Relaxed structures: ScPtPdIn

In ScPtPdIn, a fraction x of the Sc atoms was replaced by Zr. Every composition used one cell of 12 atoms with 3 of these sites, and the atoms and the lattice relaxed.

ScPtPdIn (Imm2), relaxed in r2SCAN (our DFT code):
{"group": "Imm2", "cell": {"a": 4.617, "b": 4.62, "c": 6.544}, "sites": [["In", "2a", 0, 0, 0.4999], ["Pd", "2b", 0, 0.5, 0.7499], ["Pt", "2b", 0, 0.5, 0.2502], ["Sc", "2a", 0, 0, 0]]}

ScPtPdIn (Imm2), relaxed in PBEsol (our DFT code):
{"group": "Imm2", "cell": {"a": 4.586, "b": 4.588, "c": 6.5}, "sites": [["In", "2a", 0, 0, 0.4999], ["Pd", "2b", 0, 0.5, 0.7499], ["Pt", "2b", 0, 0.5, 0.2502], ["Sc", "2a", 0, 0, 0]]}

ScPtPdIn (Imm2), relaxed in GAM (VASP):
{"group": "Imm2", "cell": {"a": 4.697, "b": 4.698, "c": 6.635}, "sites": [["In", "2a", 0, 0, 0.5001], ["Pd", "2b", 0, 0.5, 0.2501], ["Pt", "2b", 0, 0.5, 0.7499], ["Sc", "2a", 0, 0, 0]]}

ScPtPdIn (Imm2), relaxed in HSE06 (our DFT code):
{"group": "Imm2", "cell": {"a": 4.624, "b": 4.626, "c": 6.545}, "sites": [["In", "2a", 0, 0, 0.4999], ["Pd", "2b", 0, 0.5, 0.7498], ["Pt", "2b", 0, 0.5, 0.2503], ["Sc", "2a", 0, 0, 0]]}

ZrSc2Pt3Pd3In3 (Imm2), relaxed in PBEsol (our DFT code):
{"group": "Imm2", "cell": {"a": 4.609, "b": 13.828, "c": 6.503}, "sites": [["In", "2a", 0, 0, 0.5011], ["In", "4d", 0, 0.3314, 0.4995], ["Pd", "2b", 0, 0.5, 0.7491], ["Pd", "4d", 0, 0.1668, 0.7506], ["Pt", "2b", 0, 0.5, 0.255], ["Pt", "4d", 0, 0.1654, 0.2474], ["Sc", "4d", 0, 0.3337, 0], ["Zr", "2a", 0, 0, 0.9998]]}

ZrSc2Pt3Pd3In3 (Imm2), relaxed in GAM (VASP):
{"group": "Imm2", "cell": {"a": 4.705, "b": 14.123, "c": 6.641}, "sites": [["In", "2a", 0, 0, 0.4992], ["In", "4d", 0, 0.3335, 0.5004], ["Pd", "2b", 0, 0.5, 0.2488], ["Pd", "4d", 0, 0.1673, 0.2509], ["Pt", "2b", 0, 0.5, 0.7476], ["Pt", "4d", 0, 0.1661, 0.7509], ["Sc", "4d", 0, 0.3332, 0], ["Zr", "2a", 0, 0, 0.0002]]}

ZrSc2Pt3Pd3In3 (Imm2), relaxed in HSE06 (our DFT code):
{"group": "Imm2", "cell": {"a": 4.638, "b": 13.924, "c": 6.551}, "sites": [["In", "2a", 0, 0, 0.5013], ["In", "4d", 0, 0.3312, 0.4994], ["Pd", "2b", 0, 0.5, 0.7478], ["Pd", "4d", 0, 0.1666, 0.7509], ["Pt", "2b", 0, 0.5, 0.2572], ["Pt", "4d", 0, 0.1649, 0.2467], ["Sc", "4d", 0, 0.3339, 0], ["Zr", "2a", 0, 0, 0.9998]]}

Zr2ScPt3Pd3In3 (Imm2), relaxed in PBEsol (our DFT code):
{"group": "Imm2", "cell": {"a": 4.637, "b": 13.904, "c": 6.486}, "sites": [["In", "2a", 0, 0, 0.5013], ["In", "4d", 0, 0.3358, 0.4994], ["Pd", "2b", 0, 0.5, 0.2489], ["Pd", "4d", 0, 0.1672, 0.2519], ["Pt", "2b", 0, 0.5, 0.7553], ["Pt", "4d", 0, 0.1687, 0.7459], ["Sc", "2a", 0, 0, 0.0001], ["Zr", "4d", 0, 0.333, 0.0001]]}

Zr2ScPt3Pd3In3 (Imm2), relaxed in GAM (VASP):
{"group": "Imm2", "cell": {"a": 4.712, "b": 14.135, "c": 6.658}, "sites": [["In", "2a", 0, 0, 0.5009], ["In", "4d", 0, 0.3331, 0.4995], ["Pd", "2b", 0, 0.5, 0.2521], ["Pd", "4d", 0, 0.1662, 0.2493], ["Pt", "2b", 0, 0.5, 0.7521], ["Pt", "4d", 0, 0.1673, 0.7486], ["Sc", "2a", 0, 0, 0.9998], ["Zr", "4d", 0, 0.3336, 0.0001]]}

ZrPtPdIn (Imm2), relaxed in r2SCAN (our DFT code):
{"group": "Imm2", "cell": {"a": 4.659, "b": 4.664, "c": 6.594}, "sites": [["In", "2a", 0, 0, 0.4999], ["Pd", "2b", 0, 0.5, 0.7507], ["Pt", "2b", 0, 0.5, 0.2494], ["Zr", "2a", 0, 0, 0]]}

ZrPtPdIn (Imm2), relaxed in PBEsol (our DFT code):
{"group": "Imm2", "cell": {"a": 4.627, "b": 4.63, "c": 6.554}, "sites": [["In", "2a", 0, 0, 0.4999], ["Pd", "2b", 0, 0.5, 0.7504], ["Pt", "2b", 0, 0.5, 0.2496], ["Zr", "2a", 0, 0, 0]]}

ZrPtPdIn (Imm2), relaxed in GAM (VASP):
{"group": "Imm2", "cell": {"a": 4.716, "b": 4.716, "c": 6.675}, "sites": [["In", "2a", 0, 0, 0.5], ["Pd", "2b", 0, 0.5, 0.7499], ["Pt", "2b", 0, 0.5, 0.2501], ["Zr", "2a", 0, 0, 0]]}

ZrPtPdIn (Imm2), relaxed in HSE06 (our DFT code):
{"group": "Imm2", "cell": {"a": 4.65, "b": 4.656, "c": 6.594}, "sites": [["In", "2a", 0, 0, 0.4998], ["Pd", "2b", 0, 0.5, 0.751], ["Pt", "2b", 0, 0.5, 0.2492], ["Zr", "2a", 0, 0, 0]]}
